Crystal record: Ni2AlSi (Fm-3m)

Ni2AlSi was built from Ru2AlSi (Fm-3m) by replacing Ru by Ni.

We optimised the atoms and lattice with plane-wave r2SCAN in our DFT code, keeping the symmetry. We then ran RPA@r2SCAN (VASP) on the result. For comparison we relaxed it with the hybrid HSE06 (our DFT code) and PBEsol (our DFT code).

Computing times, on virtual CPUs of a shared Intel Xeon server
Method | k-points | One run
r2SCAN (our DFT code) | 10×10×10 | 56 s on 1 CPU
PBEsol (our DFT code) | 10×10×10 | 22 s on 1 CPU
TM (VASP) | 10×10×10 | not given
r2SCAN+rVV10 (our DFT code) | 10×10×10 | 40 s on 1 CPU
HSE06 (our DFT code) | 8×8×8 | 72 s on 2 CPUs
RPA@r2SCAN (VASP) | n/a | not given
One run is the wall time to compute the 4-atom cell from scratch, at fixed geometry with those k-points, plus any analysis of its bands, orbitals and charges, which differs between methods. The RPA's time for a cell covers about twenty starts of its program, on the primitive cell and several k-meshes, which count as one run.

The properties listed below are for a state with no moment on Ni. The RPA's numerical error is about 5 meV per atom in a crystal with a clear gap and 15 in one without, or at times three times that, so it doesn't resolve smaller differences. Its formation energies count from magnetic elements whose own energies can be 0.1 to 0.2 eV per atom off. HSE06 tends to make a metal's bands too wide and its moments too large, so a GGA is often nearer to measurement. The density of states is a broadened average over interpolated bands, and can be 20% or more from the value at the Fermi level itself.

The crystal is cubic (Fm-3m). Its primitive cell in extended XYZ format, in Å:
4
Lattice="1.9909 2.8155 -1.9909 1.9909 2.8155 1.9909 3.9817 0 0" pbc="T T T"
Al 0 0 0
Si 3.982 2.815 0
Ni 1.991 1.408 0
Ni 5.973 4.223 0

Property | r2SCAN | HSE06 | PBEsol | RPA@r2SCAN
Formation energy (eV/atom) | −0.539 | −0.599 | −0.595 | −0.446
Volume per atom (Å³) | 11.16 | 11.16 | 11.17 | n/a
Bulk modulus (GPa) | n/a | 199 | 197 | n/a
Density of states at E_F (states/eV per atom) | 0.28 | 0.21 | 0.29 | n/a
Shear modulus (GPa) | n/a | 67 | 62 | n/a
Debye temperature from elasticity (K) | n/a | 485 | 467 | n/a
Highest phonon at Γ (cm⁻¹) | 343 | 337 | 338 | n/a

It has no band gap in r2SCAN, and the states at the Fermi level are mainly Ni d and Si p. It has none in HSE06 either. The machine-learned potential SevenNet-l3i5 disagrees on the shear modulus, giving 19 GPa.

At 0 K, r2SCAN finds no imaginary vibration at the zone centre.